Crystal record: Ta2TiCrO8 (Imm2)

Ta2TiCrO8 was built from Ta2TiVO8 (Imm2; itself made from TiTaO4 by substitution) by replacing V by Cr.

Method
VASP relaxed the cell in PBE, with PBE PAW potentials (O, Ti_sv, Cr_pv, Ta_pv), a 520 eV cutoff, Gaussian smearing of 0.1 eV. A copy was also relaxed with the machine-learned potential PET-OMat-S.

Computing times, on virtual CPUs of a shared server
Method | k-points | One run
PBE (VASP) | 6×6×6 | 1.9 min on 8 CPUs
PET-OMat-S | n/a | under 1 s on 1 CPU
One run is the wall time to compute the 12-atom cell from scratch, at fixed geometry with those k-points, plus any analysis of its bands, orbitals and charges, which differs between methods.

The density of states is a broadened average over interpolated bands, and can be 20% or more from the value at the Fermi level itself. The orbitals' densities at the program's own Fermi level add up to more than the PBE density of states. Two such values in three are over 10% too low, and some by half. PBE often misses the gap of magnetic compounds like this one. The spins were started parallel, and another order may lie lower.

Structure
{"space_group": "Imm2 (No. 44)", "abc_angstrom": [6.691, 6.72, 6.051], "angles": [90, 90, 90], "sites": [["O", "4d", 0, 0.1998, 0.7465], ["O", "4d", 0, 0.1985, 0.2518], ["O", "4c", 0.3014, 0, 0.9958], ["O", "4c", 0.3029, 0, 0.5022], ["Ti", "2a", 0, 0, 0.9917], ["Cr", "2b", 0.5, 0, 0.2491], ["Ta", "2b", 0, 0.5, 0.2572], ["Ta", "2a", 0, 0, 0.5094]]}

Stability
At 0 K, PET-OMat-S finds no imaginary vibration at the zone centre.

Properties
Property | PBE | PET-OMat-S
Formation energy (eV/atom) | −2.692 | n/a
Spin moment per atom (μB) | 0.33 | n/a
Volume per atom (Å³) | 11.34 | 11.42
Bulk modulus (GPa) | n/a | 184
Density of states within 0.4 eV of E_F (states/eV per atom) | 0.24 | n/a

It has no band gap in PBE, and the states at the Fermi level are mainly Ti d and Ta d.